Computed properties of Cu4P2BrCl (I-4)

Cu4P2BrCl was modelled from Zn2PBr (I-42d) by replacing 50% of the Br by Cl in an ordered pattern, then replacing Zn by Cu.

How was it computed?
We optimised the atoms and lattice with plane-wave r2SCAN in VASP, keeping the symmetry. For comparison we relaxed it with PBEsol (VASP) and the machine-learned potential MACE-MPA-0.

Computing times, on virtual CPUs of a shared AMD EPYC server
Method | k-points | One run
r2SCAN (VASP) | 10×10×10 | 4.4 min on 16 CPUs
PBEsol (VASP) | 10×10×10 | 2.5 min on 4 CPUs
HSE06 (VASP) | 5×5×5 | 37 min on 16 CPUs
MACE-MPA-0 | n/a | under 1 s on 1 CPU
One run is the wall time to compute the 8-atom cell from scratch, at fixed geometry with those k-points, plus any analysis of its bands, orbitals and charges, which differs between methods.

A machine-learned potential finds that this structure, once disturbed, distorts and gains at least 114 meV per atom. The formation energy's elemental references include the Br2 molecule and orthorhombic P. The density of states is a broadened average over interpolated bands, and can be 20% or more from the value at the Fermi level itself.

Where are the atoms?
The crystal is tetragonal (I-4). Its primitive cell in JSON:
{"lattice_angstrom": [[-2.7991, 2.7991, 4.9089], [2.7991, -2.7991, 4.9089], [2.7991, 2.7991, -4.9089]], "species": ["P", "P", "Cu", "Cu", "Cu", "Cu", "Cl", "Br"], "fractional": [[0.75, 0.25, 0.5], [0.0, 0.0, 0.0], [0.6588, 0.6274, 0.5476], [0.3726, 0.9201, 0.0313], [0.0799, 0.1112, 0.4524], [0.8888, 0.3412, 0.9687], [0.25, 0.75, 0.5], [0.5, 0.5, 0.0]]}

What does the calculation predict?
Property | r2SCAN | PBEsol | MACE-MPA-0
Formation energy (eV/atom) | −0.114 | −0.033 | −0.122
Volume per atom (Å³) | 19.23 | 18.71 | 20.47
Density of states at E_F (states/eV per atom) | 0.39 | 0.40 | n/a

It has no band gap in r2SCAN, and the states at the Fermi level are mainly Cu d and P p.

What is known of its stability?
At 0 K, MACE-MPA-0 finds it unstable against strain.